Mo6RuAg (Pm-3)

Mo6RuAg was modelled from Mo6IrAg (Pm-3; itself made from Mo3Pt by substitution) by replacing Ir by Ru.

How was it computed?
We optimised the atoms and lattice with plane-wave PBEsol in our DFT code, keeping the symmetry. For comparison we relaxed it with the machine-learned potential SevenNet-l3i5 and PBE (VASP).

Computing times, on virtual CPUs of a shared Intel Xeon (Granite Rapids) server
Method | k-points | One run
PBEsol (our DFT code) | 8×8×8 | 56 s on 1 CPU
PBE (VASP) | 8×8×8 | not given
SCAN (VASP) | 8×8×8 | not given
SevenNet-l3i5 | n/a | under 1 s on 1 CPU
One run is the wall time to compute the 8-atom cell from scratch, at fixed geometry with those k-points, plus any analysis of its bands, orbitals and charges, which differs between methods.

The density of states is a broadened average over interpolated bands, and can be 20% or more from the value at the Fermi level itself.

Where are the atoms?
data_Mo6RuAg
_symmetry_space_group_name_H-M 'Pm-3'
_symmetry_Int_Tables_number 200
_cell_length_a 4.959
_cell_length_b 4.959
_cell_length_c 4.959
_cell_angle_alpha 90
_cell_angle_beta 90
_cell_angle_gamma 90
loop_
_atom_site_label
_atom_site_fract_x
_atom_site_fract_y
_atom_site_fract_z
Mo1 0 0.2449 0.5
Ag1 0.5 0.5 0.5
Ru1 0 0 0

What does the calculation predict?
Formation energy (eV/atom): PBEsol gives 0.221, SevenNet-l3i5 gives 0.232, PBE gives 0.235
Volume per atom (Å³): PBEsol gives 15.24, SevenNet-l3i5 gives 15.85, PBE gives 15.77
Bulk modulus (GPa): PBEsol gives 263, SevenNet-l3i5 gives 242
Density of states at E_F (states/eV per atom): PBEsol gives 1.18, PBE gives 1.24
Shear modulus (GPa): PBEsol gives 30, SevenNet-l3i5 gives 55
Highest phonon at Γ (cm⁻¹): PBEsol gives 256, SevenNet-l3i5 gives 229

It has no band gap in PBEsol, and the states at the Fermi level are mainly Mo d.

What is known of its stability?
At 0 K, PBEsol finds no imaginary vibration at the zone centre. In PBEsol it is unstable against its elements.